Relaxed structures: SnGe

The amount of As in SnGe was varied, by putting it in place of one Ge atom (site 2 of 5) in cells of 20 and 10 atoms. In each cell the atoms and the lattice relaxed.

SnGe (Imm2), relaxed in PBEsol (our DFT code):
{"group": "Imm2", "cell": {"a": 4.317, "b": 4.336, "c": 30.62}, "sites": [["Ge", "2a", 0, 0, 0.0026], ["Ge", "2a", 0, 0, 0.4026], ["Ge", "2a", 0, 0, 0.8026], ["Ge", "2b", 0, 0.5, 0.1461], ["Ge", "2b", 0, 0.5, 0.546], ["Sn", "2a", 0, 0, 0.1955], ["Sn", "2a", 0, 0, 0.5959], ["Sn", "2b", 0, 0.5, 0.3529], ["Sn", "2b", 0, 0.5, 0.7532], ["Sn", "2b", 0, 0.5, 0.9526]]}

SnGe (Imm2), relaxed in optB88-vdW (VASP):
{"group": "Imm2", "cell": {"a": 4.393, "b": 4.416, "c": 31.198}, "sites": [["Ge", "2a", 0, 0, 0.0024], ["Ge", "2a", 0, 0, 0.4025], ["Ge", "2a", 0, 0, 0.8024], ["Ge", "2b", 0, 0.5, 0.1463], ["Ge", "2b", 0, 0.5, 0.5462], ["Sn", "2a", 0, 0, 0.1957], ["Sn", "2a", 0, 0, 0.5961], ["Sn", "2b", 0, 0.5, 0.3528], ["Sn", "2b", 0, 0.5, 0.7531], ["Sn", "2b", 0, 0.5, 0.9525]]}

SnGe (Imm2), relaxed in LDA (CP2K):
{"group": "Imm2", "cell": {"a": 4.257, "b": 4.261, "c": 30.076}, "sites": [["Ge", "2a", 0, 0, 0.0024], ["Ge", "2a", 0, 0, 0.4025], ["Ge", "2a", 0, 0, 0.8025], ["Ge", "2b", 0, 0.5, 0.1463], ["Ge", "2b", 0, 0.5, 0.5463], ["Sn", "2a", 0, 0, 0.1961], ["Sn", "2a", 0, 0, 0.5963], ["Sn", "2b", 0, 0.5, 0.3526], ["Sn", "2b", 0, 0.5, 0.7527], ["Sn", "2b", 0, 0.5, 0.9524]]}

As substituting for Ge (site 2 of 5) in SnGe (Imm2), 10% As, relaxed in r2SCAN (our DFT code):
20
Lattice="-4.3536 4.3698 0 4.3532 4.3694 0 -2.1766 -2.1847 -15.3512" pbc="T T T"
Ge -2.177 2.185 -15.241
Ge 2.177 2.185 -15.242
Ge -2.182 -0.001 -13.941
Ge -2.171 4.37 -13.941
Sn 0 0 -12.405
Sn 0 4.37 -12.399
Ge -4.354 2.186 -10.875
Ge 0.001 2.184 -10.875
Sn -2.177 2.185 -9.351
Sn 2.177 2.185 -9.347
Sn -2.177 4.365 -7.6
Sn 2.177 4.374 -7.6
Ge 0 0 -6.07
Ge 0 4.37 -6.072
Sn -0.037 2.185 -4.552
Sn 0.037 6.554 -4.552
Ge -2.177 2.185 -2.978
As 2.177 2.185 -2.987
Sn -2.177 4.336 -1.417
Sn 2.176 4.403 -1.417

As substituting for Ge (site 2 of 5) in SnGe (Imm2), 10% As, relaxed in PBEsol (our DFT code):
20
Lattice="-4.3438 4.3545 0 4.3437 4.3544 0 -2.1718 -2.1772 -15.3042" pbc="T T T"
Ge -2.172 2.177 -15.194
Ge 2.172 2.177 -15.194
Ge -2.18 0 -13.899
Ge -2.163 4.355 -13.899
Sn 0 0 -12.372
Sn 0 4.354 -12.359
Ge -4.346 2.18 -10.842
Ge 0.002 2.174 -10.842
Sn -2.172 2.177 -9.326
Sn 2.172 2.177 -9.317
Sn -2.172 4.347 -7.576
Sn 2.172 4.361 -7.576
Ge 0 0 -6.054
Ge 0 4.354 -6.053
Sn -0.035 2.177 -4.537
Sn 0.035 6.532 -4.537
Ge -2.172 2.177 -2.969
As 2.172 2.177 -2.978
Sn -2.172 4.323 -1.412
Sn 2.172 4.386 -1.412

As substituting for Ge (site 2 of 5) in SnGe (Imm2), 10% As, relaxed in optB88-vdW (VASP):
20
Lattice="-4.4164 4.4351 0 4.4167 4.4354 0 -2.2084 -2.2177 -15.6137" pbc="T T T"
Ge -2.208 2.218 -15.508
Ge 2.208 2.218 -15.506
Ge -2.218 0.001 -14.169
Ge -2.198 4.434 -14.169
Sn 0 0 -12.612
Sn 0 4.435 -12.595
Ge -4.421 2.221 -11.052
Ge 0.004 2.214 -11.052
Sn -2.208 2.218 -9.507
Sn 2.208 2.218 -9.491
Sn -2.207 4.425 -7.737
Sn 2.208 4.445 -7.737
Ge 0 0 -6.183
Ge 0 4.435 -6.182
Sn -0.029 2.217 -4.635
Sn 0.029 6.653 -4.635
Ge -2.208 2.218 -3.035
As 2.208 2.218 -3.044
Sn -2.209 4.408 -1.451
Sn 2.209 4.462 -1.451

As substituting for Ge (site 2 of 5) in SnGe (Imm2), 10% As, relaxed in LDA (CP2K):
20
Lattice="-4.2764 4.2874 0 4.276 4.2871 0 -2.138 -2.1436 -15.0581" pbc="T T T"
Ge -2.138 2.144 -14.95
Ge 2.138 2.144 -14.952
Ge -2.143 -0.001 -13.665
Ge -2.133 4.288 -13.665
Sn 0 0 -12.16
Sn 0 4.287 -12.156
Ge -4.275 2.144 -10.66
Ge -0.001 2.143 -10.66
Sn -2.138 2.144 -9.16
Sn 2.138 2.144 -9.162
Sn -2.139 4.285 -7.467
Sn 2.139 4.289 -7.467
Ge 0 0 -5.964
Ge 0 4.287 -5.966
Sn -0.041 2.144 -4.475
Sn 0.041 6.431 -4.475
Ge -2.138 2.144 -2.926
As 2.138 2.144 -2.935
Sn -2.138 4.251 -1.388
Sn 2.138 4.324 -1.388

As substituting for Ge (site 2 of 5) in SnGe (Imm2), 20% As, relaxed in r2SCAN (our DFT code):
10
Lattice="0 4.4487 0 -4.3782 0 0 2.1891 -2.2243 15.1283" pbc="T T T"
Ge 0 0 0.123
Ge 0 2.224 1.362
Sn -2.189 2.224 2.897
Ge -2.189 0 4.394
Sn 0 0 5.916
Sn 0 2.224 7.637
Ge -2.189 2.224 9.166
Sn -2.189 0 10.64
As 0 0 12.209
Sn 0 2.224 13.733

As substituting for Ge (site 2 of 5) in SnGe (Imm2), 20% As, relaxed in PBEsol (our DFT code):
10
Lattice="0 4.4239 0 -4.3725 0 0 2.1863 -2.212 15.0809" pbc="T T T"
Ge 0 0 0.125
Ge 0 2.212 1.358
Sn -2.186 2.212 2.885
Ge -2.186 0 4.381
Sn 0 0 5.893
Sn 0 2.212 7.615
Ge -2.186 2.212 9.132
Sn -2.186 0 10.607
As 0 0 12.17
Sn 0 2.212 13.698

As substituting for Ge (site 2 of 5) in SnGe (Imm2), 20% As, relaxed in optB88-vdW (VASP):
10
Lattice="0 4.4543 0 -4.4898 0 0 2.2449 -2.2272 15.4706" pbc="T T T"
Ge 0 0 0.104
Ge 0 2.227 1.433
Sn -2.245 2.227 2.972
Ge -2.245 0 4.521
Sn 0 0 6.047
Sn 0 2.227 7.81
Ge -2.245 2.227 9.337
Sn -2.245 0 10.882
As 0 0 12.454
Sn 0 2.227 14.058

As substituting for Ge (site 2 of 5) in SnGe (Imm2), 20% As, relaxed in LDA (CP2K):
10
Lattice="0 4.3546 0 -4.3021 0 0 2.151 -2.1773 14.8659" pbc="T T T"
Ge 0 0 0.125
Ge 0 2.177 1.351
Sn -2.151 2.177 2.853
Ge -2.151 0 4.327
Sn 0 0 5.819
Sn 0 2.177 7.492
Ge -2.151 2.177 8.989
Sn -2.151 0 10.44
As 0 0 11.991
Sn 0 2.177 13.509
